Relaxed structures: ZrO2

In ZrO2, one O atom in 16 (4-fold site) was replaced by N or Cl. All runs used one cell of 24 atoms, in which the atoms and the lattice relaxed.

N substituting for O (4-fold site) in ZrO2 (P21/c), 1 in 16, spin-polarized, relaxed in PBE (VASP):
24
Lattice="4.2561 -0.0156 5.3125 -5.1705 5.2974 0.0093 -5.1499 -5.2771 0.0235" pbc="T T T"
O -2.338 1.347 0.146
O -7.496 1.435 0.141
O -5.721 -0.909 0.819
O -0.464 -0.897 0.819
Zr -3.961 0.242 1.117
Zr -9.03 0.24 1.154
Zr -1.677 -2.389 1.535
Zr -1.693 2.823 1.586
O -5.128 -3.55 1.892
O -5.15 1.741 1.873
O -3.281 -1.28 2.506
O -3.25 3.997 2.567
O -2.769 -4.017 2.809
O -2.823 1.284 2.784
O -0.929 -1.735 3.468
O -0.907 3.534 3.5
Zr -4.343 -2.914 3.807
Zr -4.394 2.426 3.801
Zr 3.04 -0.257 4.207
Zr -2.16 -0.229 4.152
O -5.578 0.916 4.549
O -0.427 0.893 4.536
N -3.722 -1.301 5.189
O 1.43 -1.345 5.189

Cl substituting for O (4-fold site) in ZrO2 (P21/c), 1 in 16, spin-polarized, relaxed in PBE (VASP):
24
Lattice="4.2739 0.2942 5.3867 -5.5606 5.5364 0.609 -5.0167 -4.9933 -0.4132" pbc="T T T"
O -5.45 -0.935 0.452
O -2.861 1.642 0.665
O -8.161 1.916 0.8
O -5.728 4.338 1
Zr -1.713 -2.163 1.308
Zr 0.849 0.286 1.454
Zr -4.49 0.609 1.534
Zr -1.924 3.034 1.903
O -3.075 -0.877 2.303
O -0.488 1.542 2.504
O -5.804 1.844 2.57
O -2.913 -3.594 2.753
O -3.316 4.354 2.861
O -0.404 -1.097 2.96
O -5.776 -0.858 3.058
O -3.152 1.753 3.274
Zr -4.282 -2.348 3.708
Zr -1.723 0.199 3.919
Zr -7.098 0.467 4.092
Zr -4.556 2.997 4.302
O -0.613 -3.539 4.587
O 1.831 -0.98 4.826
Cl -3.932 -0.244 5.071
O -0.861 1.703 5.087
